Computed properties of In2LuAlSe5S (P1)

In2LuAlSe5S was modelled from Y2ScAlS6 (R3) by replacing Sc by Lu, then replacing Y by In, then replacing 83.3% of the S by Se in an ordered pattern.

r2SCAN: meta-GGA DFT (our DFT code), gave the structure
HSE06: hybrid DFT (our DFT code), at the r2SCAN geometry
PBEsol: plane-wave DFT (our DFT code), relaxed for itself

Computing times, on virtual CPUs of a shared AMD EPYC server
Method | k-points | One run
r2SCAN (our DFT code) | 5×5×5 | 4 min on 1 CPU
PBEsol (our DFT code) | 5×5×5 | 2.4 min on 1 CPU
r2SCAN+SOC (our DFT code) | 5×5×5 | 3.3 min on 4 CPUs
HSE06 (our DFT code) | 3×3×3 | 89 s on 2 CPUs
DD-PBE0 (VASP) | 3×3×3 | not given
One run is the wall time to compute the 10-atom cell from scratch, at fixed geometry with those k-points, plus any analysis of its bands, orbitals and charges, which differs between methods. One run of DD-PBE0 (VASP) leaves out the run for its permittivity.

The formation energy's elemental references include the S8 molecule.

The crystal is triclinic (P1). Its primitive cell in JSON:
{"lattice_angstrom": [[3.4308, 1.9656, 6.1385], [-3.3396, 1.9891, 6.0801], [0.0661, -3.8689, 6.0817]], "species": ["Al", "Se", "Se", "Se", "Se", "Se", "S", "Lu", "In", "In"], "fractional": [[0.2911, 0.3072, 0.3054], [0.559, 0.9223, 0.1912], [0.9194, 0.1972, 0.5619], [0.1917, 0.5604, 0.9191], [0.386, 0.0916, 0.6833], [0.6759, 0.3923, 0.0907], [0.0938, 0.673, 0.3891], [0.8031, 0.7943, 0.7751], [0.9924, 0.9791, 0.0087], [0.5062, 0.5012, 0.494]]}

Band gap (eV): r2SCAN gives 1.31, HSE06 gives 1.60, PBEsol gives 0.90
Formation energy (eV/atom): r2SCAN gives −1.077, PBEsol gives −0.885
Volume per atom (Å³): r2SCAN gives 24.14, PBEsol gives 23.71
Mean static permittivity: r2SCAN gives 20.4
Bulk modulus (GPa): PBEsol gives 70

In r2SCAN the gap is indirect; the valence edge is mainly Se p.

At 0 K, r2SCAN finds no imaginary vibration at the zone centre.